Relaxed structures: Y3Zn9Al2

In Y3Zn9Al2, one Al atom in 4 was replaced by Ge, Cd or Pb. All runs used one cell of 28 atoms, in which the atoms and the lattice relaxed.

Y3Zn9Al2 (C2/m), relaxed in r2SCAN:
{"group": "C2/m", "cell": {"a": 13.297, "b": 9.308, "c": 4.226, "beta": 108.52}, "sites": [["Al", "4h", 0, 0.2994, 0.5], ["Y", "2a", 0, 0, 0], ["Y", "4i", 0.2006, 0.5, 0.7006], ["Zn", "2b", 0, 0.5, 0], ["Zn", "8j", 0.1392, 0.2779, 0.1391], ["Zn", "8j", 0.1613, 0.1348, 0.6612]]}

Y3Zn9Al2 (C2/m), relaxed in PBEsol:
{"group": "C2/m", "cell": {"a": 13.24, "b": 9.159, "c": 4.216, "beta": 108.56}, "sites": [["Al", "4h", 0, 0.3014, 0.5], ["Y", "2a", 0, 0, 0], ["Y", "4i", 0.2019, 0.5, 0.7018], ["Zn", "2b", 0, 0.5, 0], ["Zn", "8j", 0.1398, 0.2786, 0.1396], ["Zn", "8j", 0.1612, 0.135, 0.661]]}

Ge substituting for Al in Y3Zn9Al2 (C2/m), 1 in 4, relaxed in r2SCAN:
28
Lattice="-2.1048 4.7375 6.2354 -2.1048 -4.7375 6.2354 8.4165 0 -0.0009" pbc="T T T"
Zn 2.093 -1.265 2.029
Zn 6.323 -1.22 2.008
Zn 2.099 1.24 2.019
Zn 6.317 1.27 2.029
Y -0.005 0.033 3.828
Y 4.211 -0.014 3.771
Zn 2.092 -2.121 4.509
Zn 6.323 -2.113 4.494
Zn 2.145 2.121 4.456
Zn 6.27 2.131 4.471
Al -0.001 -1.982 6.235
Al 4.208 -1.968 6.235
Zn 2.18 -0.035 6.23
Zn 6.235 -0.035 6.24
Al 4.208 1.944 6.235
Ge -0.001 1.962 6.235
Y -2.1 4.731 6.234
Y 2.098 4.731 6.236
Zn -2.094 -2.121 7.962
Zn 2.093 -2.113 7.976
Zn -2.147 2.121 8.015
Zn 2.145 2.131 7.999
Y 0.003 0.033 8.642
Y 4.204 -0.014 8.698
Zn -2.095 -1.265 10.441
Zn 2.098 1.27 10.441
Zn 2.092 -1.22 10.461
Zn -2.1 1.24 10.451

Ge substituting for Al in Y3Zn9Al2 (C2/m), 1 in 4, relaxed in PBEsol:
28
Lattice="-2.0941 4.6789 6.2014 -2.0941 -4.6789 6.2014 8.3738 0 -0.001" pbc="T T T"
Zn 2.084 -1.249 2.013
Zn 6.29 -1.208 1.997
Zn 2.09 1.224 2.003
Zn 6.284 1.255 2.014
Y 4.189 -0.014 3.74
Y -0.004 0.031 3.79
Zn 2.13 2.089 4.428
Zn 6.242 2.097 4.445
Zn 2.082 -2.089 4.474
Zn 6.29 -2.082 4.461
Al -0.001 -1.933 6.201
Al 4.186 -1.923 6.201
Zn 2.154 -0.026 6.196
Zn 6.219 -0.026 6.205
Ge -0.001 1.911 6.201
Al 4.186 1.904 6.201
Y -2.09 4.671 6.201
Y 2.089 4.671 6.201
Zn -2.083 -2.089 7.928
Zn 2.082 -2.082 7.94
Zn -2.132 2.089 7.975
Zn 2.13 2.097 7.957
Y 0.002 0.031 8.612
Y 4.184 -0.014 8.661
Zn -2.085 -1.249 10.389
Zn 2.082 -1.208 10.404
Zn -2.091 1.224 10.399
Zn 2.089 1.255 10.387

Cd substituting for Al in Y3Zn9Al2 (C2/m), 1 in 4, relaxed in r2SCAN:
28
Lattice="-2.1274 4.6137 6.3727 -2.1274 -4.6137 6.3727 8.5169 0 0.0025" pbc="T T T"
Zn 6.39 -1.236 2.042
Zn 6.393 1.249 2.045
Zn 2.127 1.251 2.032
Zn 2.131 -1.247 2.131
Y -0.006 0.004 3.782
Y 4.265 0.002 3.802
Zn 6.366 2.059 4.548
Zn 6.386 -2.056 4.59
Zn 2.131 -2.04 4.632
Zn 2.151 2.057 4.554
Al 4.26 -1.856 6.375
Al 0.002 -1.804 6.373
Zn 2.197 -0.016 6.394
Zn 6.324 -0.016 6.356
Cd 0.002 1.785 6.373
Al 4.26 1.849 6.375
Y 2.132 4.599 6.382
Y 6.389 4.599 6.368
Zn -2.127 -2.04 8.115
Zn 2.135 -2.056 8.159
Zn -2.148 2.057 8.193
Zn 2.155 2.059 8.201
Y 4.256 0.002 8.947
Y 0.01 0.004 8.965
Zn -2.127 -1.247 10.615
Zn 2.131 -1.236 10.707
Zn 2.128 1.249 10.704
Zn -2.123 1.251 10.715

Cd substituting for Al in Y3Zn9Al2 (C2/m), 1 in 4, relaxed in PBEsol:
28
Lattice="-2.124 4.5323 6.3446 -2.124 -4.5323 6.3446 8.5018 0 0.002" pbc="T T T"
Zn 6.378 -1.22 2.034
Zn 2.123 1.233 2.022
Zn 6.381 1.232 2.033
Zn 2.126 -1.23 2.121
Y -0.007 0.006 3.747
Y 4.258 0.003 3.766
Zn 2.145 2.009 4.532
Zn 6.358 2.013 4.528
Zn 2.126 -1.996 4.609
Zn 6.376 -2.011 4.566
Al 4.252 -1.799 6.346
Al 0.001 -1.749 6.345
Zn 6.317 -0.009 6.326
Cd 0.001 1.738 6.345
Al 4.252 1.795 6.346
Y -2.12 4.509 6.336
Zn 2.188 -0.009 6.366
Y 2.123 4.509 6.354
Zn -2.123 -1.996 8.081
Zn 2.129 -2.011 8.126
Zn -2.142 2.009 8.158
Zn 2.147 2.013 8.164
Y 0.01 0.006 8.943
Y 4.247 0.003 8.926
Zn -2.123 -1.23 10.569
Zn 2.126 -1.22 10.658
Zn -2.12 1.233 10.668
Zn 2.123 1.232 10.659

Pb substituting for Al in Y3Zn9Al2 (C2/m), 1 in 4, relaxed in r2SCAN:
28
Lattice="-2.112 4.777 6.3159 -2.112 -4.777 6.3159 8.4497 0 0.0005" pbc="T T T"
Y 4.231 -0.002 0.006
Zn 6.339 -1.211 2
Zn 2.108 1.256 2.013
Zn 6.342 1.271 2.025
Zn 2.113 -1.229 2.144
Y -0.016 -0.007 3.807
Y 4.239 -0.003 3.825
Zn 2.182 2.169 4.414
Zn 6.268 2.18 4.422
Zn 6.343 -2.133 4.528
Zn 2.106 -2.137 4.572
Al 0 -1.985 6.316
Al 4.225 -2.004 6.316
Zn 2.253 -0.083 6.318
Zn 6.197 -0.083 6.314
Pb 0 1.891 6.316
Al 4.225 1.952 6.316
Zn -2.105 -2.137 8.06
Zn 2.107 -2.133 8.105
Zn -2.182 2.169 8.218
Zn 2.183 2.18 8.211
Y 0.017 -0.007 8.825
Y 4.212 -0.003 8.807
Zn -2.112 -1.229 10.488
Zn 2.111 -1.211 10.632
Zn -2.107 1.256 10.619
Zn 2.109 1.271 10.607
Y 4.22 -0.002 12.626

Pb substituting for Al in Y3Zn9Al2 (C2/m), 1 in 4, relaxed in PBEsol:
28
Lattice="-2.1019 4.7156 6.2804 -2.1019 -4.7156 6.2804 8.4104 0 0.001" pbc="T T T"
Zn 6.31 -1.199 1.995
Zn 2.1 1.239 1.995
Zn 6.311 1.256 2.014
Zn 2.104 -1.218 2.137
Y -0.015 -0.005 3.771
Y 4.218 -0.003 3.794
Zn 2.168 2.131 4.392
Zn 6.242 2.142 4.403
Zn 2.095 -2.107 4.547
Zn 6.315 -2.101 4.497
Al 4.206 -1.963 6.281
Al 0.001 -1.93 6.281
Zn 2.24 -0.069 6.285
Zn 6.172 -0.069 6.278
Pb 0.001 1.857 6.281
Al 4.206 1.918 6.281
Y 2.11 4.709 6.287
Y 6.302 4.709 6.275
Zn -2.094 -2.107 8.015
Zn 2.097 -2.101 8.065
Zn -2.167 2.131 8.17
Zn 2.17 2.142 8.159
Y 0.016 -0.005 8.791
Y 4.194 -0.003 8.768
Zn -2.102 -1.218 10.424
Zn 2.101 1.256 10.548
Zn 2.102 -1.199 10.568
Zn -2.099 1.239 10.566
